Relaxed structures: MgLaAgSi2

Films of MgLaAgSi2 with (100) faces were cut to different thicknesses. Each has the bulk's composition, and bare surfaces. The in-plane lattice was held at the bulk's, and all atoms relaxed.

MgLaAgSi2 (I-4m2), relaxed in r2SCAN+SOC (our DFT code):
{"group": "I-4m2", "cell": {"a": 4.311, "c": 10.979}, "sites": [["Ag", "2c", 0, 0.5, 0.25], ["La", "2a", 0, 0, 0], ["Mg", "2d", 0, 0.5, 0.75], ["Si", "4e", 0, 0, 0.3925]]}

The (100) surface of MgLaAgSi2 (I-4m2), 4.2 Å film, relaxed in r2SCAN (our DFT code):
10
Lattice="10.9787 0 0 0 4.3122 0 0 0 15.1226" pbc="T T F"
Mg 2.486 0 5.904
Si 0.971 2.156 6.439
La 5.9 2.156 6.646
Ag 8.426 0 7.081
Si 9.663 2.156 7.052
Ag 2.937 2.156 8.042
Si 4.174 0 8.071
La 0.411 0 8.476
Si 6.46 0 8.684
Mg 7.976 2.156 9.219

The (100) surface of MgLaAgSi2 (I-4m2), 4.2 Å film, relaxed in PBEsol (VASP):
10
Lattice="10.9753 0 0 0 4.2451 0 0 0 15.1226" pbc="T T F"
Mg 2.518 0 5.881
Si 0.963 2.123 6.417
La 5.897 2.123 6.675
Ag 8.404 0 7.12
Si 9.656 2.123 7.056
Ag 2.916 2.123 8.002
Si 4.168 0 8.067
La 0.41 0 8.447
Si 6.451 0 8.706
Mg 8.005 2.123 9.242

The (100) surface of MgLaAgSi2 (I-4m2), 4.2 Å film, relaxed in r2SCAN+SOC (our DFT code):
10
Lattice="10.9801 0 0 0 4.311 0 0 0 15.1226" pbc="T T F"
Mg 2.486 0 5.899
Si 0.968 2.156 6.436
La 5.905 2.156 6.648
Ag 8.427 0 7.09
Si 9.664 2.156 7.057
Ag 2.937 2.156 8.033
Si 4.174 0 8.065
La 0.415 0 8.475
Si 6.458 0 8.687
Mg 7.976 2.156 9.223

The (100) surface of MgLaAgSi2 (I-4m2), 6.4 Å film, relaxed in r2SCAN (our DFT code):
15
Lattice="10.9787 0 0 0 4.3122 0 0 0 17.2453" pbc="T T F"
Mg 2.662 0 6.096
Si 9.82 2.156 6.428
Si 1.156 2.156 6.478
La 5.422 2.156 6.642
Ag 8.427 0 6.719
La 0.19 0 8.623
Si 4.151 0 8.623
Si 6.539 0 8.623
Ag 2.702 2.156 8.623
Mg 8.294 2.156 8.623
Ag 8.427 0 10.527
La 5.422 2.156 10.603
Si 1.156 2.156 10.767
Si 9.82 2.156 10.817
Mg 2.662 0 11.15

The (100) surface of MgLaAgSi2 (I-4m2), 6.4 Å film, relaxed in PBEsol (VASP):
15
Lattice="10.9753 0 0 0 4.2451 0 0 0 17.2453" pbc="T T F"
Mg 2.688 0 6.143
Si 9.798 2.123 6.431
Si 1.142 2.123 6.524
Ag 8.402 0 6.729
La 5.455 2.123 6.673
La 0.161 0 8.623
Si 4.158 0 8.623
Si 6.542 0 8.623
Ag 2.706 2.123 8.623
Mg 8.288 2.123 8.623
Ag 8.402 0 10.516
La 5.455 2.123 10.572
Si 1.142 2.123 10.721
Si 9.798 2.123 10.815
Mg 2.688 0 11.102

The (100) surface of MgLaAgSi2 (I-4m2), 6.4 Å film, relaxed in r2SCAN+SOC (our DFT code):
15
Lattice="10.9801 0 0 0 4.311 0 0 0 17.2453" pbc="T T F"
Mg 2.659 0 6.095
Si 9.82 2.156 6.429
Si 1.156 2.156 6.48
La 5.425 2.156 6.643
Ag 8.429 0 6.72
La 0.189 0 8.623
Si 4.155 0 8.623
Si 6.542 0 8.623
Ag 2.705 2.156 8.623
Mg 8.294 2.156 8.623
Ag 8.429 0 10.526
La 5.425 2.156 10.602
Si 1.156 2.156 10.766
Si 9.82 2.156 10.817
Mg 2.659 0 11.15

The (100) surface of MgLaAgSi2 (I-4m2), 8.5 Å film, relaxed in r2SCAN (our DFT code):
20
Lattice="10.9787 0 0 0 4.3122 0 0 0 19.3679" pbc="T T F"
Mg 2.572 0 6.065
Si 9.832 2.156 6.463
Ag 8.466 0 6.648
Si 1.187 2.156 6.588
La 5.404 2.156 6.57
Si 4.197 0 8.409
Si 6.603 0 8.468
La 0.122 0 8.644
Mg 8.286 2.156 8.594
Ag 2.735 2.156 8.743
Ag 8.224 0 10.624
La 5.612 2.156 10.724
Mg 2.796 0 10.774
Si 1.114 2.156 10.9
Si 9.686 2.156 10.958
Ag 2.976 2.156 12.72
Si 6.677 0 12.78
La 10.893 0 12.798
Si 4.343 0 12.905
Mg 8.061 2.156 13.303

The (100) surface of MgLaAgSi2 (I-4m2), 8.5 Å film, relaxed in PBEsol (VASP):
20
Lattice="10.9753 0 0 0 4.2451 0 0 0 19.3679" pbc="T T F"
Mg 2.599 0 6.111
Si 9.789 2.123 6.475
Si 1.151 2.123 6.622
La 5.487 2.123 6.59
Ag 8.422 0 6.695
Si 4.212 0 8.407
Si 6.602 0 8.525
Mg 8.293 2.123 8.648
La 0.095 0 8.676
Ag 2.739 2.123 8.708
Mg 2.805 0 10.72
Ag 8.227 0 10.66
La 5.583 2.123 10.692
Si 1.114 2.123 10.843
Si 9.7 2.123 10.961
Si 6.638 0 12.746
Ag 2.934 2.123 12.673
La 0 0 12.777
Si 4.302 0 12.892
Mg 8.087 2.123 13.257

The (100) surface of MgLaAgSi2 (I-4m2), 8.5 Å film, relaxed in r2SCAN+SOC (our DFT code):
20
Lattice="10.9801 0 0 0 4.311 0 0 0 19.3679" pbc="T T F"
Mg 2.574 0 6.062
Si 9.834 2.156 6.463
Ag 8.464 0 6.648
Si 1.188 2.156 6.587
La 5.405 2.156 6.57
Si 4.198 0 8.409
Si 6.604 0 8.469
La 0.121 0 8.643
Mg 8.287 2.156 8.596
Ag 2.735 2.156 8.743
Ag 8.225 0 10.624
La 5.611 2.156 10.724
Mg 2.797 0 10.772
Si 1.114 2.156 10.899
Si 9.688 2.156 10.959
Ag 2.974 2.156 12.72
Si 6.678 0 12.781
La 10.895 0 12.798
Si 4.344 0 12.905
Mg 8.064 2.156 13.306
